Relaxed structures: Mo2PtAl9

In Mo2PtAl9, one Al atom in 36 (site 3 of 5) was replaced by Zn or Ga. All runs used one cell of 48 atoms, in which the atoms and the lattice relaxed.

Mo2PtAl9 (R3), relaxed in SOGGA (VASP):
{"group": "R3", "cell": {"a": 4.902, "c": 25.968}, "sites": [["Al", "3a", 0, 0, 0.1698], ["Al", "3a", 0, 0, 0.3305], ["Al", "3a", 0, 0, 0.8308], ["Al", "9b", 0.0036, 0.3351, 0.082], ["Al", "9b", 0.0084, 0.6849, 0.5846], ["Mo", "3a", 0, 0, 0.4997], ["Mo", "3a", 0, 0, 0.9991], ["Pt", "3a", 0, 0, 0.67]]}

Mo2PtAl9 (R3), relaxed in r2SCAN+SOC (our DFT code):
{"group": "R3", "cell": {"a": 4.917, "c": 25.995}, "sites": [["Al", "3a", 0, 0, 0.1697], ["Al", "3a", 0, 0, 0.3305], ["Al", "3a", 0, 0, 0.8309], ["Al", "9b", 0.0031, 0.335, 0.082], ["Al", "9b", 0.0077, 0.6845, 0.5846], ["Mo", "3a", 0, 0, 0.4997], ["Mo", "3a", 0, 0, 0.999], ["Pt", "3a", 0, 0, 0.6702]]}

Mo2PtAl9 (R3), relaxed in HSE06 (our DFT code):
{"group": "R3", "cell": {"a": 4.934, "c": 25.868}, "sites": [["Al", "3a", 0, 0, 0.1697], ["Al", "3a", 0, 0, 0.6704], ["Al", "3a", 0, 0, 0.8295], ["Al", "9b", 0.0019, 0.3381, 0.2515], ["Al", "9b", 0.0221, 0.6787, 0.0817], ["Mo", "3a", 0, 0, 0.0009], ["Mo", "3a", 0, 0, 0.5003], ["Pt", "3a", 0, 0, 0.3294]]}

Zn substituting for Al (site 3 of 5) in Mo2PtAl9 (R3), 1 in 36, relaxed in r2SCAN (our DFT code):
{"group": "R3", "cell": {"a": 9.837, "c": 25.966}, "sites": [["Al", "3a", 0, 0, 0.6695], ["Al", "3a", 0, 0, 0.8302], ["Al", "9b", 0.0001, 0.4993, 0.6697], ["Al", "9b", 0.0013, 0.8347, 0.9179], ["Al", "9b", 0.0018, 0.3348, 0.9177], ["Al", "9b", 0.0028, 0.5016, 0.8303], ["Al", "9b", 0.0038, 0.1617, 0.4156], ["Al", "9b", 0.004, 0.6614, 0.4155], ["Al", "9b", 0.0048, 0.1756, 0.7485], ["Al", "9b", 0.1663, 0.1654, 0.5844], ["Al", "9b", 0.1664, 0.6682, 0.9171], ["Al", "9b", 0.1668, 0.3337, 0.5023], ["Al", "9b", 0.17, 0.0095, 0.0832], ["Mo", "3a", 0, 0, 0.0015], ["Mo", "3a", 0, 0, 0.5003], ["Mo", "9b", 0.0002, 0.5007, 0.0009], ["Mo", "9b", 0.0048, 0.5023, 0.5004], ["Pt", "3a", 0, 0, 0.329], ["Pt", "9b", 0.1666, 0.3343, 0.6628], ["Zn", "3a", 0, 0, 0.17]]}

Zn substituting for Al (site 3 of 5) in Mo2PtAl9 (R3), 1 in 36, relaxed in PBEsol (our DFT code):
{"group": "R3", "cell": {"a": 9.838, "c": 25.914}, "sites": [["Al", "3a", 0, 0, 0.1701], ["Al", "3a", 0, 0, 0.3303], ["Al", "9b", 0.0003, 0.5001, 0.8308], ["Al", "9b", 0.0006, 0.3315, 0.7489], ["Al", "9b", 0.0015, 0.8353, 0.4155], ["Al", "9b", 0.0018, 0.8328, 0.7496], ["Al", "9b", 0.0102, 0.6717, 0.9179], ["Al", "9b", 0.0106, 0.1698, 0.9168], ["Al", "9b", 0.1614, 0.4899, 0.9182], ["Al", "9b", 0.1618, 0.0048, 0.5844], ["Al", "9b", 0.166, 0.3336, 0.6634], ["Al", "9b", 0.167, 0.1649, 0.082], ["Al", "9b", 0.1682, 0.8315, 0.5032], ["Mo", "3a", 0, 0, 0.4997], ["Mo", "3a", 0, 0, 0.9986], ["Mo", "9b", 0.1662, 0.8326, 0.3325], ["Mo", "9b", 0.1689, 0.338, 0.833], ["Pt", "3a", 0, 0, 0.6711], ["Pt", "9b", 0.001, 0.5001, 0.6706], ["Zn", "3a", 0, 0, 0.8298]]}

Zn substituting for Al (site 3 of 5) in Mo2PtAl9 (R3), 1 in 36, relaxed in SOGGA (VASP):
{"group": "R3", "cell": {"a": 9.802, "c": 25.935}, "sites": [["Al", "3a", 0, 0, 0.1698], ["Al", "3a", 0, 0, 0.3306], ["Al", "9b", 0.0002, 0.5001, 0.831], ["Al", "9b", 0.0005, 0.3319, 0.7489], ["Al", "9b", 0.0012, 0.8348, 0.4155], ["Al", "9b", 0.0016, 0.8333, 0.7496], ["Al", "9b", 0.0095, 0.6717, 0.9179], ["Al", "9b", 0.0099, 0.1698, 0.9168], ["Al", "9b", 0.1617, 0.0039, 0.5844], ["Al", "9b", 0.1621, 0.4906, 0.9182], ["Al", "9b", 0.1661, 0.3336, 0.6636], ["Al", "9b", 0.1669, 0.1653, 0.0821], ["Al", "9b", 0.1681, 0.8315, 0.503], ["Mo", "3a", 0, 0, 0.4996], ["Mo", "3a", 0, 0, 0.9987], ["Mo", "9b", 0.1663, 0.8326, 0.3325], ["Mo", "9b", 0.1688, 0.3378, 0.8329], ["Pt", "3a", 0, 0, 0.6707], ["Pt", "9b", 0.0008, 0.5, 0.6703], ["Zn", "3a", 0, 0, 0.8301]]}

Zn substituting for Al (site 3 of 5) in Mo2PtAl9 (R3), 1 in 36, relaxed in r2SCAN+SOC (our DFT code):
{"group": "R3", "cell": {"a": 9.833, "c": 25.967}, "sites": [["Al", "3a", 0, 0, 0.6695], ["Al", "3a", 0, 0, 0.8303], ["Al", "9b", 0.0002, 0.4993, 0.6697], ["Al", "9b", 0.0013, 0.8346, 0.9179], ["Al", "9b", 0.0017, 0.3347, 0.9178], ["Al", "9b", 0.0028, 0.5016, 0.8304], ["Al", "9b", 0.0039, 0.1617, 0.4156], ["Al", "9b", 0.0041, 0.6614, 0.4154], ["Al", "9b", 0.0049, 0.1757, 0.7485], ["Al", "9b", 0.1664, 0.1654, 0.5845], ["Al", "9b", 0.1665, 0.6681, 0.9171], ["Al", "9b", 0.1668, 0.3337, 0.5023], ["Al", "9b", 0.17, 0.0096, 0.0832], ["Mo", "3a", 0, 0, 0.0015], ["Mo", "3a", 0, 0, 0.5004], ["Mo", "9b", 0.0002, 0.5007, 0.0009], ["Mo", "9b", 0.0048, 0.5023, 0.5004], ["Pt", "3a", 0, 0, 0.329], ["Pt", "9b", 0.1667, 0.3343, 0.6628], ["Zn", "3a", 0, 0, 0.1699]]}

Zn substituting for Al (site 3 of 5) in Mo2PtAl9 (R3), 1 in 36, relaxed in HSE06 (our DFT code):
{"group": "R3", "cell": {"a": 9.872, "c": 25.836}, "sites": [["Al", "3a", 0, 0, 0.1705], ["Al", "3a", 0, 0, 0.3297], ["Al", "9b", 0.0003, 0.3311, 0.7487], ["Al", "9b", 0.0007, 0.8352, 0.4152], ["Al", "9b", 0.0007, 0.5004, 0.8304], ["Al", "9b", 0.001, 0.8317, 0.7493], ["Al", "9b", 0.002, 0.5001, 0.3293], ["Al", "9b", 0.0117, 0.1706, 0.9171], ["Al", "9b", 0.0117, 0.6724, 0.9182], ["Al", "9b", 0.1607, 0.489, 0.9185], ["Al", "9b", 0.1623, 0.0076, 0.5847], ["Al", "9b", 0.1667, 0.1642, 0.0819], ["Al", "9b", 0.1676, 0.8319, 0.5038], ["Mo", "3a", 0, 0, 0.4997], ["Mo", "3a", 0, 0, 0.9985], ["Mo", "9b", 0.0018, 0.5019, 0.9991], ["Mo", "9b", 0.1693, 0.3389, 0.8329], ["Pt", "3a", 0, 0, 0.6716], ["Pt", "9b", 0.0042, 0.5011, 0.6709], ["Zn", "3a", 0, 0, 0.8297]]}

Ga substituting for Al (site 3 of 5) in Mo2PtAl9 (R3), 1 in 36, relaxed in r2SCAN (our DFT code):
{"group": "R3", "cell": {"a": 9.845, "c": 25.965}, "sites": [["Al", "3a", 0, 0, 0.6696], ["Al", "3a", 0, 0, 0.8303], ["Al", "9b", 0.0016, 0.3344, 0.9178], ["Al", "9b", 0.0018, 0.8346, 0.9179], ["Al", "9b", 0.0032, 0.661, 0.4154], ["Al", "9b", 0.005, 0.162, 0.4153], ["Al", "9b", 0.0054, 0.1757, 0.7487], ["Al", "9b", 0.1647, 0.6671, 0.9178], ["Al", "9b", 0.1654, 0.1652, 0.5846], ["Al", "9b", 0.1666, 0.3342, 0.0029], ["Al", "9b", 0.1668, 0.833, 0.5024], ["Al", "9b", 0.1673, 0.335, 0.1636], ["Al", "9b", 0.1709, 0.0086, 0.0825], ["Ga", "3a", 0, 0, 0.1701], ["Mo", "3a", 0, 0, 0.0013], ["Mo", "3a", 0, 0, 0.5002], ["Mo", "9b", 0.0007, 0.5004, 0.5003], ["Mo", "9b", 0.1667, 0.8325, 0.3343], ["Pt", "3a", 0, 0, 0.329], ["Pt", "9b", 0.1666, 0.3341, 0.663]]}

Ga substituting for Al (site 3 of 5) in Mo2PtAl9 (R3), 1 in 36, relaxed in PBEsol (our DFT code):
{"group": "R3", "cell": {"a": 9.846, "c": 25.915}, "sites": [["Al", "3a", 0, 0, 0.6698], ["Al", "3a", 0, 0, 0.83], ["Al", "9b", 0.0022, 0.3348, 0.9179], ["Al", "9b", 0.0024, 0.835, 0.918], ["Al", "9b", 0.0044, 0.6612, 0.4154], ["Al", "9b", 0.0051, 0.1767, 0.7486], ["Al", "9b", 0.006, 0.1621, 0.4153], ["Al", "9b", 0.1643, 0.6673, 0.9178], ["Al", "9b", 0.1653, 0.1646, 0.5846], ["Al", "9b", 0.1665, 0.3339, 0.0031], ["Al", "9b", 0.1667, 0.833, 0.5026], ["Al", "9b", 0.1672, 0.3347, 0.1633], ["Al", "9b", 0.1707, 0.0096, 0.0824], ["Ga", "3a", 0, 0, 0.1702], ["Mo", "3a", 0, 0, 0.0012], ["Mo", "3a", 0, 0, 0.5002], ["Mo", "9b", 0.0007, 0.5004, 0.5003], ["Mo", "9b", 0.1667, 0.8327, 0.3343], ["Pt", "3a", 0, 0, 0.3288], ["Pt", "9b", 0.1666, 0.3339, 0.6629]]}

Ga substituting for Al (site 3 of 5) in Mo2PtAl9 (R3), 1 in 36, relaxed in SOGGA (VASP):
{"group": "R3", "cell": {"a": 9.81, "c": 25.935}, "sites": [["Al", "3a", 0, 0, 0.1697], ["Al", "3a", 0, 0, 0.3305], ["Al", "9b", 0.0004, 0.5003, 0.8309], ["Al", "9b", 0.0004, 0.835, 0.4154], ["Al", "9b", 0.0004, 0.8315, 0.7489], ["Al", "9b", 0.0006, 0.3323, 0.7488], ["Al", "9b", 0.0007, 0.5, 0.3305], ["Al", "9b", 0.0012, 0.5005, 0.1698], ["Al", "9b", 0.0089, 0.1707, 0.9176], ["Al", "9b", 0.0092, 0.6722, 0.918], ["Al", "9b", 0.162, 0.0052, 0.5847], ["Al", "9b", 0.1626, 0.4906, 0.918], ["Al", "9b", 0.1674, 0.1654, 0.0821], ["Ga", "3a", 0, 0, 0.8301], ["Mo", "3a", 0, 0, 0.4998], ["Mo", "3a", 0, 0, 0.9989], ["Mo", "9b", 0.0008, 0.5007, 0.9991], ["Mo", "9b", 0.1669, 0.8331, 0.833], ["Pt", "3a", 0, 0, 0.6707], ["Pt", "9b", 0.0007, 0.5, 0.6701]]}

Ga substituting for Al (site 3 of 5) in Mo2PtAl9 (R3), 1 in 36, relaxed in r2SCAN+SOC (our DFT code):
{"group": "R3", "cell": {"a": 9.841, "c": 25.965}, "sites": [["Al", "3a", 0, 0, 0.6696], ["Al", "3a", 0, 0, 0.8303], ["Al", "9b", 0.0015, 0.3344, 0.9178], ["Al", "9b", 0.0018, 0.8346, 0.9179], ["Al", "9b", 0.0032, 0.6609, 0.4154], ["Al", "9b", 0.0051, 0.1619, 0.4153], ["Al", "9b", 0.0055, 0.1758, 0.7487], ["Al", "9b", 0.1648, 0.6671, 0.9178], ["Al", "9b", 0.1654, 0.1653, 0.5846], ["Al", "9b", 0.1667, 0.3342, 0.0029], ["Al", "9b", 0.1668, 0.833, 0.5024], ["Al", "9b", 0.1673, 0.335, 0.1636], ["Al", "9b", 0.1709, 0.0087, 0.0824], ["Ga", "3a", 0, 0, 0.17], ["Mo", "3a", 0, 0, 0.0013], ["Mo", "3a", 0, 0, 0.5002], ["Mo", "9b", 0.0007, 0.5004, 0.5004], ["Mo", "9b", 0.1667, 0.8325, 0.3344], ["Pt", "3a", 0, 0, 0.329], ["Pt", "9b", 0.1667, 0.3342, 0.663]]}

Ga substituting for Al (site 3 of 5) in Mo2PtAl9 (R3), 1 in 36, relaxed in HSE06 (our DFT code) (doubtful: the cells may differ in a second way, such as a distortion that only some of them made, so their differences needn't come from the stated change):
{"group": "R3", "cell": {"a": 9.951, "c": 25.679}, "sites": [["Al", "3a", 0, 0, 0.17], ["Al", "3a", 0, 0, 0.3301], ["Al", "9b", 0.0026, 0.1675, 0.9165], ["Al", "9b", 0.0038, 0.648, 0.5867], ["Al", "9b", 0.0073, 0.5071, 0.83], ["Al", "9b", 0.0092, 0.3357, 0.4164], ["Al", "9b", 0.0106, 0.5053, 0.172], ["Al", "9b", 0.0272, 0.5063, 0.3274], ["Al", "9b", 0.1594, 0.4886, 0.92], ["Al", "9b", 0.1615, 0.6692, 0.416], ["Al", "9b", 0.1685, 0.1572, 0.4139], ["Al", "9b", 0.1718, 0.0369, 0.5845], ["Al", "9b", 0.1718, 0.1611, 0.0797], ["Ga", "3a", 0, 0, 0.8295], ["Mo", "3a", 0, 0, 0.4999], ["Mo", "3a", 0, 0, 0.9972], ["Mo", "9b", 0.0118, 0.5228, 0.9995], ["Mo", "9b", 0.165, 0.3346, 0.8326], ["Pt", "3a", 0, 0, 0.6733], ["Pt", "9b", 0.0218, 0.4904, 0.6715]]}
